Relaxed structures: TaNbCN

In TaNbCN, one C atom in 9 was replaced by B or P. All runs used one cell of 36 atoms, in which the atoms and the lattice relaxed.

B substituting for C in TaNbCN (P3m1), 1 in 9, relaxed in r2SCAN (VASP):
{"group": "R3m", "cell": {"a": 9.022, "c": 17.21}, "sites": [["B", "3a", 0, 0, 0.111], ["C", "3a", 0, 0, 0.445], ["C", "3a", 0, 0, 0.7781], ["C", "18c", 0.0005, 0.3346, 0.1116], ["N", "3a", 0, 0, 0.2781], ["N", "3a", 0, 0, 0.6107], ["N", "3a", 0, 0, 0.943], ["N", "18c", 0.0002, 0.3343, 0.2771], ["Nb", "9b", 0.1083, 0.5542, 0.6953], ["Nb", "9b", 0.111, 0.2221, 0.3623], ["Nb", "9b", 0.1111, 0.2221, 0.6956], ["Ta", "9b", 0.1081, 0.554, 0.8604], ["Ta", "9b", 0.1108, 0.2215, 0.8601], ["Ta", "9b", 0.1111, 0.2222, 0.5268]]}

P substituting for C in TaNbCN (P3m1), 1 in 9, relaxed in r2SCAN (VASP):
{"group": "R3m", "cell": {"a": 9.06, "c": 17.359}, "sites": [["C", "3a", 0, 0, 0.4456], ["C", "3a", 0, 0, 0.7774], ["C", "18c", 0.0004, 0.3343, 0.1117], ["N", "3a", 0, 0, 0.2798], ["N", "3a", 0, 0, 0.611], ["N", "3a", 0, 0, 0.9408], ["N", "18c", 0.0007, 0.3322, 0.6105], ["Nb", "9b", 0.0984, 0.5492, 0.6919], ["Nb", "9b", 0.1107, 0.2214, 0.3633], ["Nb", "9b", 0.111, 0.222, 0.6954], ["P", "3a", 0, 0, 0.1105], ["Ta", "9b", 0.0987, 0.5494, 0.8639], ["Ta", "9b", 0.1105, 0.221, 0.859], ["Ta", "9b", 0.1107, 0.2215, 0.5269]]}

P substituting for C in TaNbCN (P3m1), 1 in 9, relaxed in PBEsol (VASP):
{"group": "R3m", "cell": {"a": 8.994, "c": 17.276}, "sites": [["C", "3a", 0, 0, 0.1121], ["C", "3a", 0, 0, 0.444], ["C", "18c", 0.0004, 0.3329, 0.1115], ["N", "3a", 0, 0, 0.2777], ["N", "3a", 0, 0, 0.6081], ["N", "3a", 0, 0, 0.9463], ["N", "18c", 0.0008, 0.3319, 0.2774], ["Nb", "9b", 0.0987, 0.5493, 0.3581], ["Nb", "9b", 0.1108, 0.2216, 0.0297], ["Nb", "9b", 0.1111, 0.2221, 0.3619], ["P", "3a", 0, 0, 0.7769], ["Ta", "9b", 0.0994, 0.5497, 0.531], ["Ta", "9b", 0.1108, 0.2215, 0.526], ["Ta", "9b", 0.1108, 0.2216, 0.1938]]}
